Relaxed structures: MgPt2In3

One point defect at a time was put into MgPt2In3: Mg vacancy; B interstitial. The perfect cell has 24 atoms. Its lattice was held, and the atoms relaxed.

A neutral Mg vacancy in MgPt2In3 (R3m), 24-atom cell, relaxed in PBE (VASP):
{"group": "R3m", "cell": {"a": 9.118, "c": 22.161}, "sites": [["In", "3a", 0, 0, 0.1273], ["In", "3a", 0, 0, 0.3735], ["In", "3a", 0, 0, 0.6224], ["In", "9b", 0.0021, 0.5011, 0.3738], ["In", "9b", 0.0099, 0.5049, 0.6204], ["In", "9b", 0.1709, 0.3418, 0.4646], ["Mg", "9b", 0.1667, 0.3335, 0.209], ["Pt", "3a", 0, 0, 0.0038], ["Pt", "3a", 0, 0, 0.4989], ["Pt", "9b", 0, 0.5, 0], ["Pt", "9b", 0.1715, 0.3429, 0.8317]]}

A neutral B interstitial in MgPt2In3 (R3m), 24-atom cell, relaxed in PBE (VASP):
25
Lattice="-4.5588 2.6321 -7.3872 4.5588 2.6321 -7.3872 0 -5.2641 -7.3872" pbc="T T T"
Pt 0.1 -0.054 -21.841
B 1.116 -0.625 -20.241
Mg -0.515 0.294 -19.096
Pt 2.105 -1.212 -18.63
In 2.372 -1.371 -15.726
In -2.291 -1.314 -15.584
In -0.009 2.643 -15.581
Pt 0.118 -2.595 -14.854
Pt 2.304 1.192 -14.853
Pt -2.281 1.316 -14.682
In 0.013 -0.009 -13.834
Mg -0.06 -2.564 -12.019
Mg 2.189 1.333 -12.017
Mg -2.404 1.387 -11.927
Pt -0.105 0.059 -11.121
Pt 2.078 -3.907 -10.948
Pt 4.421 0.151 -10.946
In -2.381 -1.253 -10.253
In -0.103 2.688 -10.256
In 2.119 -1.225 -10.094
In 0.086 -0.051 -8.389
In -1.831 1.053 -6.661
In -0.004 -2.594 -6.329
In 2.246 1.301 -6.331
In -0.164 0.093 -2.68
